Computed properties of Ba4GaTaO8 (C2/m)

The starting structure is that of Sr2IrO4 (I4/mmm), with Sr replaced by Ba and Ir replaced by equal parts of Ga and Ta in one ordered arrangement.

Structure relaxed by PBE in the program VASP. Also run on that structure: the hybrid HSE06@PBE (GPAW) and r2SCAN (VASP). Relaxed separately: the machine-learned potential MACE-MPA-0.

Computing times, on virtual CPUs of a shared server
Method | k-points | One run
PBE (VASP) | 6×6×3 | not given
r2SCAN (VASP) | 6×6×3 | not given
HSE06@PBE (GPAW) | 3×3×2 | 7.9 min on 4 CPUs
MACE-MPA-0 | n/a | under 1 s on 1 CPU
One run is the wall time to compute the 14-atom cell from scratch, at fixed geometry with those k-points, plus any analysis of its bands, orbitals and charges, which differs between methods.

In PBE, the valence edge lies off the points of symmetry and was only roughly located, which at times puts the hole mass 10% or more off.

{"space_group": "C2/m (No. 12)", "abc_angstrom": [14.058, 4.091, 8.316], "angles": [90, 107.19, 90], "sites": [["O", "2b", 0, 0.5, 0], ["O", "4i", 0.0014, 0, 0.2608], ["O", "4i", 0.1494, 0, 0.5769], ["O", "4i", 0.152, 0, 0.0746], ["O", "2d", 0, 0.5, 0.5], ["Ga", "2a", 0, 0, 0], ["Ba", "4i", 0.6453, 0, 0.3075], ["Ba", "4i", 0.3562, 0, 0.1637], ["Ta", "2c", 0, 0, 0.5]]}

Ta has 6 O at 1.99 to 2.05 Å; Ga has 6 O at 2.04 to 2.16 Å.

At 0 K, MACE-MPA-0 finds no imaginary vibration at the zone centre.

Property | Method and value
Band gap (eV) | PBE gives 3.14, HSE06@PBE gives 4.94, r2SCAN gives 3.50
Formation energy (eV/atom) | PBE gives −2.681, MACE-MPA-0 gives −2.822
Volume per atom (Å³) | PBE gives 16.32, MACE-MPA-0 gives 16.35
Bulk modulus (GPa) | MACE-MPA-0 gives 97
Harmonic-mean hole mass (m_e) | PBE gives 3.34, r2SCAN gives 3.53

In PBE the gap is indirect; the valence edge is mainly O p; the conduction edge is mainly Ta d.